Relaxed structures: Ti4MoAl3

In Ti4MoAl3, one Al atom in 12 (site 2 of 3) was replaced by Ge, Hg or Pb. All runs used one cell of 32 atoms, in which the atoms and the lattice relaxed.

Ti4MoAl3 (P4/mmm), relaxed in r2SCAN (our DFT code):
{"group": "P4/mmm", "cell": {"a": 4.336, "c": 6.783}, "sites": [["Al", "1b", 0, 0, 0.5], ["Al", "1c", 0.5, 0.5, 0], ["Al", "1d", 0.5, 0.5, 0.5], ["Mo", "1a", 0, 0, 0], ["Ti", "4i", 0, 0.5, 0.2424]]}

Ti4MoAl3 (P4/mmm), relaxed in PBEsol (our DFT code):
{"group": "P4/mmm", "cell": {"a": 4.266, "c": 6.881}, "sites": [["Al", "1b", 0, 0, 0.5], ["Al", "1c", 0.5, 0.5, 0], ["Al", "1d", 0.5, 0.5, 0.5], ["Mo", "1a", 0, 0, 0], ["Ti", "4i", 0, 0.5, 0.2411]]}

Ti4MoAl3 (P4/mmm), relaxed in BEEF-vdW (VASP):
{"group": "P4/mmm", "cell": {"a": 4.307, "c": 6.947}, "sites": [["Al", "1b", 0, 0, 0.5], ["Al", "1c", 0.5, 0.5, 0], ["Al", "1d", 0.5, 0.5, 0.5], ["Mo", "1a", 0, 0, 0], ["Ti", "4i", 0, 0.5, 0.2424]]}

Ti4MoAl3 (P4/mmm), relaxed in HSE06 (our DFT code):
{"group": "P4/mmm", "cell": {"a": 4.348, "c": 6.684}, "sites": [["Al", "1b", 0, 0, 0.5], ["Al", "1c", 0.5, 0.5, 0], ["Al", "1d", 0.5, 0.5, 0.5], ["Mo", "1a", 0, 0, 0], ["Ti", "4i", 0, 0.5, 0.2424]]}

Ge substituting for Al (site 2 of 3) in Ti4MoAl3 (P4/mmm), 1 in 12, relaxed in r2SCAN (our DFT code):
{"group": "I4/mmm", "cell": {"a": 8.539, "c": 13.956}, "sites": [["Al", "2a", 0, 0, 0], ["Al", "4c", 0, 0.5, 0], ["Al", "4d", 0, 0.5, 0.25], ["Al", "4e", 0, 0, 0.2468], ["Al", "8f", 0.25, 0.25, 0.25], ["Ge", "2b", 0, 0, 0.5], ["Mo", "8h", 0.2495, 0.2495, 0.5], ["Ti", "16n", 0, 0.2462, 0.3791], ["Ti", "16n", 0, 0.2506, 0.1203]]}

Ge substituting for Al (site 2 of 3) in Ti4MoAl3 (P4/mmm), 1 in 12, relaxed in PBEsol (our DFT code):
{"group": "I4/mmm", "cell": {"a": 8.422, "c": 14.08}, "sites": [["Al", "2a", 0, 0, 0], ["Al", "4c", 0, 0.5, 0], ["Al", "4d", 0, 0.5, 0.25], ["Al", "4e", 0, 0, 0.2474], ["Al", "8f", 0.25, 0.25, 0.25], ["Ge", "2b", 0, 0, 0.5], ["Mo", "8h", 0.2496, 0.2496, 0.5], ["Ti", "16n", 0, 0.2463, 0.3799], ["Ti", "16n", 0, 0.2503, 0.1199]]}

Ge substituting for Al (site 2 of 3) in Ti4MoAl3 (P4/mmm), 1 in 12, relaxed in BEEF-vdW (VASP):
{"group": "I4/mmm", "cell": {"a": 8.496, "c": 14.248}, "sites": [["Al", "2b", 0, 0, 0.5], ["Al", "4c", 0, 0.5, 0], ["Al", "4d", 0, 0.5, 0.25], ["Al", "4e", 0, 0, 0.2524], ["Al", "8f", 0.25, 0.25, 0.25], ["Ge", "2a", 0, 0, 0], ["Mo", "8h", 0.2498, 0.2498, 0], ["Ti", "16n", 0, 0.2468, 0.121], ["Ti", "16n", 0, 0.2502, 0.3793]]}

Ge substituting for Al (site 2 of 3) in Ti4MoAl3 (P4/mmm), 1 in 12, relaxed in HSE06 (our DFT code):
{"group": "I4/mmm", "cell": {"a": 8.544, "c": 13.815}, "sites": [["Al", "2a", 0, 0, 0], ["Al", "4c", 0, 0.5, 0], ["Al", "4d", 0, 0.5, 0.25], ["Al", "4e", 0, 0, 0.2464], ["Al", "8f", 0.25, 0.25, 0.25], ["Ge", "2b", 0, 0, 0.5], ["Mo", "8h", 0.2491, 0.2491, 0.5], ["Ti", "16n", 0, 0.2461, 0.3789], ["Ti", "16n", 0, 0.251, 0.12]]}

Hg substituting for Al (site 2 of 3) in Ti4MoAl3 (P4/mmm), 1 in 12, relaxed in r2SCAN (our DFT code):
{"group": "I4/mmm", "cell": {"a": 8.711, "c": 13.558}, "sites": [["Al", "2b", 0, 0, 0.5], ["Al", "4c", 0, 0.5, 0], ["Al", "4d", 0, 0.5, 0.25], ["Al", "4e", 0, 0, 0.2487], ["Al", "8f", 0.25, 0.25, 0.25], ["Hg", "2a", 0, 0, 0], ["Mo", "8h", 0.2479, 0.2479, 0.5], ["Ti", "16n", 0, 0.2493, 0.3789], ["Ti", "16n", 0, 0.2536, 0.1225]]}

Hg substituting for Al (site 2 of 3) in Ti4MoAl3 (P4/mmm), 1 in 12, relaxed in PBEsol (our DFT code):
{"group": "I4/mmm", "cell": {"a": 8.578, "c": 13.717}, "sites": [["Al", "2a", 0, 0, 0], ["Al", "4c", 0, 0.5, 0], ["Al", "4d", 0, 0.5, 0.25], ["Al", "4e", 0, 0, 0.2516], ["Al", "8f", 0.25, 0.25, 0.25], ["Hg", "2b", 0, 0, 0.5], ["Mo", "8h", 0.2478, 0.2478, 0], ["Ti", "16n", 0, 0.2493, 0.1205], ["Ti", "16n", 0, 0.254, 0.3782]]}

Hg substituting for Al (site 2 of 3) in Ti4MoAl3 (P4/mmm), 1 in 12, relaxed in BEEF-vdW (VASP):
{"group": "I4/mmm", "cell": {"a": 8.673, "c": 13.843}, "sites": [["Al", "2a", 0, 0, 0], ["Al", "4c", 0, 0.5, 0], ["Al", "4d", 0, 0.5, 0.25], ["Al", "4e", 0, 0, 0.2521], ["Al", "8f", 0.25, 0.25, 0.25], ["Hg", "2b", 0, 0, 0.5], ["Mo", "8h", 0.2475, 0.2475, 0], ["Ti", "16n", 0, 0.2491, 0.1213], ["Ti", "16n", 0, 0.2551, 0.3772]]}

Hg substituting for Al (site 2 of 3) in Ti4MoAl3 (P4/mmm), 1 in 12, relaxed in HSE06 (our DFT code) (doubtful: it relaxed to a cell whose proportions differ from the given one's by over 8%):
{"group": "I4/mmm", "cell": {"a": 9.006, "c": 12.573}, "sites": [["Al", "2a", 0, 0, 0], ["Al", "4c", 0, 0.5, 0], ["Al", "4d", 0, 0.5, 0.25], ["Al", "4e", 0, 0, 0.25], ["Al", "8f", 0.25, 0.25, 0.25], ["Hg", "2b", 0, 0, 0.5], ["Mo", "8h", 0.2476, 0.2476, 0], ["Ti", "16n", 0, 0.2499, 0.1216], ["Ti", "16n", 0, 0.2525, 0.3769]]}

Pb substituting for Al (site 2 of 3) in Ti4MoAl3 (P4/mmm), 1 in 12, relaxed in r2SCAN (our DFT code):
{"group": "I4/mmm", "cell": {"a": 8.594, "c": 14.031}, "sites": [["Al", "2a", 0, 0, 0], ["Al", "4c", 0, 0.5, 0], ["Al", "4d", 0, 0.5, 0.25], ["Al", "4e", 0, 0, 0.25], ["Al", "8f", 0.25, 0.25, 0.25], ["Mo", "8h", 0.2481, 0.2481, 0], ["Pb", "2b", 0, 0, 0.5], ["Ti", "16n", 0, 0.2496, 0.1204], ["Ti", "16n", 0, 0.2561, 0.376]]}

Pb substituting for Al (site 2 of 3) in Ti4MoAl3 (P4/mmm), 1 in 12, relaxed in PBEsol (our DFT code):
{"group": "I4/mmm", "cell": {"a": 8.468, "c": 14.182}, "sites": [["Al", "2a", 0, 0, 0], ["Al", "4c", 0, 0.5, 0], ["Al", "4d", 0, 0.5, 0.25], ["Al", "4e", 0, 0, 0.2507], ["Al", "8f", 0.25, 0.25, 0.25], ["Mo", "8h", 0.2477, 0.2477, 0], ["Pb", "2b", 0, 0, 0.5], ["Ti", "16n", 0, 0.2495, 0.1201], ["Ti", "16n", 0, 0.2568, 0.3768]]}

Pb substituting for Al (site 2 of 3) in Ti4MoAl3 (P4/mmm), 1 in 12, relaxed in BEEF-vdW (VASP):
{"group": "I4/mmm", "cell": {"a": 8.547, "c": 14.354}, "sites": [["Al", "2a", 0, 0, 0], ["Al", "4c", 0, 0.5, 0], ["Al", "4d", 0, 0.5, 0.25], ["Al", "4e", 0, 0, 0.251], ["Al", "8f", 0.25, 0.25, 0.25], ["Mo", "8h", 0.2474, 0.2474, 0], ["Pb", "2b", 0, 0, 0.5], ["Ti", "16n", 0, 0.2493, 0.1209], ["Ti", "16n", 0, 0.2575, 0.3759]]}

Pb substituting for Al (site 2 of 3) in Ti4MoAl3 (P4/mmm), 1 in 12, relaxed in HSE06 (our DFT code):
{"group": "I4/mmm", "cell": {"a": 8.612, "c": 13.846}, "sites": [["Al", "2a", 0, 0, 0], ["Al", "4c", 0, 0.5, 0], ["Al", "4d", 0, 0.5, 0.25], ["Al", "4e", 0, 0, 0.2495], ["Al", "8f", 0.25, 0.25, 0.25], ["Mo", "8h", 0.2486, 0.2486, 0], ["Pb", "2b", 0, 0, 0.5], ["Ti", "16n", 0, 0.2498, 0.12], ["Ti", "16n", 0, 0.2554, 0.3757]]}
